Relaxed structures: Mg4ZnO5

In Mg4ZnO5, one O atom in 20 (site 3 of 3) was replaced by H, N or F. All runs used one cell of 40 atoms, in which the atoms and the lattice relaxed.

H substituting for O (site 3 of 3) in Mg4ZnO5 (R-3m), 1 in 20, spin-polarized, relaxed in PBEsol (VASP):
{"group": "R3m", "cell": {"a": 5.998, "c": 36.737}, "sites": [["H", "3a", 0, 0, 0.295], ["Mg", "3a", 0, 0, 0.1997], ["Mg", "3a", 0, 0, 0.4006], ["Mg", "3a", 0, 0, 0.5999], ["Mg", "3a", 0, 0, 0.8002], ["Mg", "9b", 0.0001, 0.5001, 0.8002], ["Mg", "9b", 0.0007, 0.5004, 0.1994], ["Mg", "9b", 0.0071, 0.5035, 0.5986], ["Mg", "9b", 0.1668, 0.3337, 0.7342], ["O", "3a", 0, 0, 0.1007], ["O", "3a", 0, 0, 0.5003], ["O", "3a", 0, 0, 0.7023], ["O", "3a", 0, 0, 0.899], ["O", "9b", 0.0003, 0.5001, 0.1008], ["O", "9b", 0.0012, 0.5006, 0.8998], ["O", "9b", 0.1668, 0.3336, 0.8335], ["O", "9b", 0.167, 0.334, 0.0349], ["O", "9b", 0.1671, 0.3342, 0.6315], ["Zn", "3a", 0, 0, 0.0002], ["Zn", "9b", 0.1694, 0.3388, 0.3344]]}

N substituting for O (site 3 of 3) in Mg4ZnO5 (R-3m), 1 in 20, spin-polarized, relaxed in PBEsol (VASP):
{"group": "R3m", "cell": {"a": 5.975, "c": 36.664}, "sites": [["Mg", "3a", 0, 0, 0.1999], ["Mg", "3a", 0, 0, 0.4004], ["Mg", "3a", 0, 0, 0.5997], ["Mg", "3a", 0, 0, 0.8004], ["Mg", "9b", 0.0006, 0.5003, 0.5995], ["Mg", "9b", 0.1668, 0.3337, 0.5333], ["Mg", "9b", 0.1669, 0.3337, 0.1338], ["Mg", "9b", 0.1669, 0.3338, 0.7343], ["N", "3a", 0, 0, 0.6982], ["O", "3a", 0, 0, 0.1005], ["O", "3a", 0, 0, 0.3003], ["O", "3a", 0, 0, 0.5003], ["O", "3a", 0, 0, 0.8992], ["O", "9b", 0.0007, 0.5003, 0.7013], ["O", "9b", 0.001, 0.5005, 0.8997], ["O", "9b", 0.001, 0.5005, 0.1006], ["O", "9b", 0.1668, 0.3335, 0.8333], ["O", "9b", 0.1685, 0.337, 0.6312], ["Zn", "3a", 0, 0, 0.9995], ["Zn", "9b", 0.1696, 0.3391, 0.3336]]}

F substituting for O (site 3 of 3) in Mg4ZnO5 (R-3m), 1 in 20, spin-polarized, relaxed in PBEsol (VASP):
{"group": "R3m", "cell": {"a": 6.002, "c": 36.946}, "sites": [["F", "3a", 0, 0, 0.2899], ["Mg", "3a", 0, 0, 0.1996], ["Mg", "3a", 0, 0, 0.4008], ["Mg", "3a", 0, 0, 0.5998], ["Mg", "3a", 0, 0, 0.8004], ["Mg", "9b", 0.0022, 0.5011, 0.1992], ["Mg", "9b", 0.0099, 0.505, 0.598], ["Mg", "9b", 0.1667, 0.3335, 0.1337], ["Mg", "9b", 0.1676, 0.3351, 0.7349], ["O", "3a", 0, 0, 0.1012], ["O", "3a", 0, 0, 0.4999], ["O", "3a", 0, 0, 0.7031], ["O", "3a", 0, 0, 0.8987], ["O", "9b", 0, 0.5, 0.5001], ["O", "9b", 0.0002, 0.5001, 0.1009], ["O", "9b", 0.0017, 0.5008, 0.7021], ["O", "9b", 0.1669, 0.3339, 0.6317], ["O", "9b", 0.1672, 0.3344, 0.2325], ["Zn", "3a", 0, 0, 0], ["Zn", "9b", 0.1716, 0.3432, 0.3358]]}
